Relaxed structures: La4Y2O9

Biaxial strain was applied to La4Y2O9 in the (001) plane. Positive strain is tensile. Indices refer to the conventional cell of the ordered crystal (C2/m). The atoms and the rest of the lattice relaxed, so that the only stress is the imposed one.

La4Y2O9 (C2/m), unstable to distortion according to a learned potential, relaxed in r2SCAN (VASP):
{"group": "C2/m", "cell": {"a": 13.727, "b": 3.848, "c": 8.976, "beta": 103.12}, "sites": [["La", "4i", 0.0218, 0, 0.8046], ["La", "4i", 0.1967, 0.5, 0.1486], ["O", "2b", 0, 0.5, 0], ["O", "4i", 0.003, 0.5, 0.3471], ["O", "4i", 0.1511, 0, 0.6656], ["O", "4i", 0.1723, 0, 0.9941], ["O", "4i", 0.1822, 0, 0.3499], ["Y", "4i", 0.1398, 0.5, 0.5338]]}

La4Y2O9 (C2/m), -0.75% biaxial strain in the (001) plane, relaxed in r2SCAN (VASP):
{"group": "C2/m", "cell": {"a": 13.626, "b": 3.819, "c": 8.989, "beta": 102.49}, "sites": [["La", "4i", 0.0218, 0, 0.8056], ["La", "4i", 0.1967, 0.5, 0.1496], ["O", "2b", 0, 0.5, 0], ["O", "4i", 0.0031, 0.5, 0.3473], ["O", "4i", 0.1516, 0, 0.6667], ["O", "4i", 0.1719, 0, 0.9945], ["O", "4i", 0.1818, 0, 0.3514], ["Y", "4i", 0.1397, 0.5, 0.5328]]}

La4Y2O9 (C2/m), -0.75% biaxial strain in the (001) plane, relaxed in PBEsol (VASP):
{"group": "C2/m", "cell": {"a": 13.464, "b": 3.797, "c": 8.906, "beta": 102.14}, "sites": [["La", "4i", 0.0213, 0, 0.806], ["La", "4i", 0.1963, 0.5, 0.1498], ["O", "2b", 0, 0.5, 0], ["O", "4i", 0.0026, 0.5, 0.3472], ["O", "4i", 0.1518, 0, 0.6666], ["O", "4i", 0.1718, 0, 0.9942], ["O", "4i", 0.1815, 0, 0.3505], ["Y", "4i", 0.1396, 0.5, 0.5332]]}

La4Y2O9 (C2/m), -1.5% biaxial strain in the (001) plane, relaxed in r2SCAN (VASP):
{"group": "C2/m", "cell": {"a": 13.523, "b": 3.79, "c": 9.003, "beta": 101.84}, "sites": [["La", "4i", 0.0217, 0, 0.8066], ["La", "4i", 0.1967, 0.5, 0.1505], ["O", "2b", 0, 0.5, 0], ["O", "4i", 0.0034, 0.5, 0.3474], ["O", "4i", 0.1522, 0, 0.6677], ["O", "4i", 0.1715, 0, 0.9948], ["O", "4i", 0.1817, 0, 0.3529], ["Y", "4i", 0.1396, 0.5, 0.532]]}

La4Y2O9 (C2/m), -1.5% biaxial strain in the (001) plane, relaxed in PBEsol (VASP):
{"group": "C2/m", "cell": {"a": 13.363, "b": 3.768, "c": 8.922, "beta": 101.5}, "sites": [["La", "4i", 0.0212, 0, 0.807], ["La", "4i", 0.1964, 0.5, 0.1508], ["O", "2b", 0, 0.5, 0], ["O", "4i", 0.003, 0.5, 0.3473], ["O", "4i", 0.1524, 0, 0.6676], ["O", "4i", 0.1714, 0, 0.9946], ["O", "4i", 0.1814, 0, 0.352], ["Y", "4i", 0.1395, 0.5, 0.5323]]}

La4Y2O9 (C2/m), -2.25% biaxial strain in the (001) plane, relaxed in r2SCAN (VASP):
{"group": "C2/m", "cell": {"a": 13.42, "b": 3.761, "c": 9.019, "beta": 101.21}, "sites": [["La", "4i", 0.0217, 0, 0.8076], ["La", "4i", 0.1967, 0.5, 0.1515], ["O", "2b", 0, 0.5, 0], ["O", "4i", 0.0037, 0.5, 0.3475], ["O", "4i", 0.1527, 0, 0.6687], ["O", "4i", 0.1711, 0, 0.9952], ["O", "4i", 0.1815, 0, 0.3543], ["Y", "4i", 0.1395, 0.5, 0.5313]]}

La4Y2O9 (C2/m), -2.25% biaxial strain in the (001) plane, relaxed in PBEsol (VASP):
{"group": "C2/m", "cell": {"a": 13.262, "b": 3.74, "c": 8.94, "beta": 100.86}, "sites": [["La", "4i", 0.0212, 0, 0.808], ["La", "4i", 0.1963, 0.5, 0.1517], ["O", "2b", 0, 0.5, 0], ["O", "4i", 0.0033, 0.5, 0.3474], ["O", "4i", 0.1529, 0, 0.6686], ["O", "4i", 0.1709, 0, 0.9949], ["O", "4i", 0.1812, 0, 0.3535], ["Y", "4i", 0.1395, 0.5, 0.5316]]}

La4Y2O9 (C2/m), -2.25% biaxial strain in the (001) plane, other dimensions held, relaxed in r2SCAN (VASP):
{"group": "C2/m", "cell": {"a": 13.42, "b": 3.761, "c": 8.967, "beta": 102.84}, "sites": [["La", "4i", 0.0211, 0, 0.8052], ["La", "4i", 0.1955, 0.5, 0.1494], ["O", "2b", 0, 0.5, 0], ["O", "4i", 0.002, 0.5, 0.3479], ["O", "4i", 0.1525, 0, 0.6672], ["O", "4i", 0.172, 0, 0.9941], ["O", "4i", 0.18, 0, 0.3528], ["Y", "4i", 0.1402, 0.5, 0.532]]}

La4Y2O9 (C2/m), -2.25% biaxial strain in the (001) plane, other dimensions held, relaxed in PBEsol (VASP):
{"group": "C2/m", "cell": {"a": 13.26, "b": 3.74, "c": 8.882, "beta": 102.48}, "sites": [["La", "4i", 0.0206, 0, 0.8056], ["La", "4i", 0.1952, 0.5, 0.1497], ["O", "2b", 0, 0.5, 0], ["O", "4i", 0.0016, 0.5, 0.3477], ["O", "4i", 0.1526, 0, 0.6672], ["O", "4i", 0.1719, 0, 0.994], ["O", "4i", 0.1798, 0, 0.3522], ["Y", "4i", 0.1402, 0.5, 0.5322]]}
